Computed properties of In8N3As4Bi (P3m1)

In8N3As4Bi was derived from Ga8N3As4Sb (P3m1; itself made from GaAs by substitution) by replacing Ga by In, then replacing Sb by Bi.

We optimised the atoms and lattice with plane-wave r2SCAN in VASP, keeping the symmetry. We then ran the hybrid HSE06 (VASP) on the result. For comparison we relaxed it with PBEsol (VASP) and the machine-learned potential PET-OMAD-S.

Computing times, on virtual CPUs of a shared Intel Xeon server
Method | k-points | One run
r2SCAN (VASP) | 9×9×1 | not given
r2SCAN (GPAW) | 9×9×1 | 34 min on 8 CPUs
PBEsol (VASP) | 9×9×1 | not given
OFR2 (VASP) | 9×9×1 | not given
HSE06 (VASP) | 8×8×1 | not given
PET-OMAD-S | n/a | under 1 s on 1 CPU
One run is the wall time to compute the 16-atom cell from scratch, at fixed geometry with those k-points, plus any analysis of its bands, orbitals and charges, which differs between methods. HSE06 (VASP) takes its exact exchange from every second k-point along each axis.

HSE06 tends to make a metal's bands too wide and its moments too large, so a GGA is often nearer to measurement. The density of states is a broadened average over interpolated bands, and can be 20% or more from the value at the Fermi level itself.

The crystal is trigonal (P3m1). Its primitive cell in POSCAR format:
In8N3As4Bi
1.0
4.0502 0 0
-2.0251 3.5075 0
0 0 27.3485
N In As Bi
3 8 4 1
Direct
0.6667 0.3333 0.0814
0.6667 0.3333 0.6133
0.6667 0.3333 0.8477
0.6667 0.3333 0.2338
0 0 0.0986
0.6667 0.3333 0.536
0 0 0.369
0.6667 0.3333 0.7685
0 0 0.6337
0.6667 0.3333 0.0017
0 0 0.8665
0 0 0.1967
0.6667 0.3333 0.3316
0 0 0.7297
0 0 0.9633
0 0 0.4764

Property | r2SCAN | HSE06 | PBEsol | PET-OMAD-S
Formation energy (eV/atom) | 0.020 | n/a | 0.145 | 0.138
Volume per atom (Å³) | 24.28 | n/a | 23.95 | 23.92
Bulk modulus (GPa) | n/a | n/a | n/a | 61
Density of states within 0.4 eV of E_F (states/eV per atom) | 0.15 | 0.10 | 0.21 | n/a

It has no band gap in r2SCAN. It has none in HSE06 either.

At 0 K, PET-OMAD-S finds it unstable, with imaginary vibration in a supercell of 64 atoms (down to 27i cm⁻¹).